Relaxed structures: PtAu2In

In PtAu2In, every Au atom was replaced by Li or Cd. Each began in the structure of PtAu2In, and the atoms and the lattice relaxed within its symmetry.

PtAu2In (P4/mmm), relaxed in r2SCAN (our DFT code):
{"group": "P4/mmm", "cell": {"a": 4.084, "c": 4.198}, "sites": [["Au", "2e", 0, 0.5, 0.5], ["In", "1c", 0.5, 0.5, 0], ["Pt", "1a", 0, 0, 0]]}

PtAu2In (P4/mmm), relaxed in mBEEF (VASP):
{"group": "P4/mmm", "cell": {"a": 4.06, "c": 4.115}, "sites": [["Au", "2e", 0, 0.5, 0.5], ["In", "1c", 0.5, 0.5, 0], ["Pt", "1a", 0, 0, 0]]}

PtAu2In (P4/mmm), relaxed in LDA (SIESTA):
{"group": "P4/mmm", "cell": {"a": 4.053, "c": 4.102}, "sites": [["Au", "2e", 0, 0.5, 0.5], ["In", "1c", 0.5, 0.5, 0], ["Pt", "1a", 0, 0, 0]]}

PtLi2In (P4/mmm), relaxed in r2SCAN (our DFT code):
{"group": "P4/mmm", "cell": {"a": 3.924, "c": 4.131}, "sites": [["In", "1c", 0.5, 0.5, 0], ["Li", "2e", 0, 0.5, 0.5], ["Pt", "1a", 0, 0, 0]]}

PtLi2In (P4/mmm), relaxed in mBEEF (VASP):
{"group": "P4/mmm", "cell": {"a": 3.917, "c": 3.983}, "sites": [["In", "1c", 0.5, 0.5, 0], ["Li", "2e", 0, 0.5, 0.5], ["Pt", "1a", 0, 0, 0]]}

PtLi2In (P4/mmm), relaxed in LDA (SIESTA):
{"group": "P4/mmm", "cell": {"a": 3.918, "c": 3.875}, "sites": [["In", "1c", 0.5, 0.5, 0], ["Li", "2e", 0, 0.5, 0.5], ["Pt", "1a", 0, 0, 0]]}

PtCd2In (P4/mmm), relaxed in r2SCAN (our DFT code):
{"group": "P4/mmm", "cell": {"a": 4.157, "c": 4.403}, "sites": [["Cd", "2e", 0, 0.5, 0.5], ["In", "1c", 0.5, 0.5, 0], ["Pt", "1a", 0, 0, 0]]}

PtCd2In (P4/mmm), relaxed in mBEEF (VASP):
{"group": "P4/mmm", "cell": {"a": 4.148, "c": 4.392}, "sites": [["Cd", "2e", 0, 0.5, 0.5], ["In", "1c", 0.5, 0.5, 0], ["Pt", "1a", 0, 0, 0]]}

PtCd2In (P4/mmm), relaxed in LDA (SIESTA):
{"group": "P4/mmm", "cell": {"a": 4.092, "c": 4.312}, "sites": [["Cd", "2e", 0, 0.5, 0.5], ["In", "1c", 0.5, 0.5, 0], ["Pt", "1a", 0, 0, 0]]}

PtLi2In (P4/mmm), held on the lattice of PtAu2In, relaxed in PBEsol (our DFT code):
{"group": "P4/mmm", "cell": {"a": 4.069, "c": 4.137}, "sites": [["In", "1c", 0.5, 0.5, 0], ["Li", "2e", 0, 0.5, 0.5], ["Pt", "1a", 0, 0, 0]]}

PtLi2In (P4/mmm), held on the lattice of PtAu2In, relaxed in r2SCAN (our DFT code):
{"group": "P4/mmm", "cell": {"a": 4.084, "c": 4.198}, "sites": [["In", "1c", 0.5, 0.5, 0], ["Li", "2e", 0, 0.5, 0.5], ["Pt", "1a", 0, 0, 0]]}

PtLi2In (P4/mmm), held on the lattice of PtAu2In, relaxed in mBEEF (VASP):
{"group": "P4/mmm", "cell": {"a": 4.06, "c": 4.115}, "sites": [["In", "1c", 0.5, 0.5, 0], ["Li", "2e", 0, 0.5, 0.5], ["Pt", "1a", 0, 0, 0]]}

PtLi2In (P4/mmm), held on the lattice of PtAu2In, relaxed in LDA (SIESTA):
{"group": "P4/mmm", "cell": {"a": 4.053, "c": 4.102}, "sites": [["In", "1c", 0.5, 0.5, 0], ["Li", "2e", 0, 0.5, 0.5], ["Pt", "1a", 0, 0, 0]]}
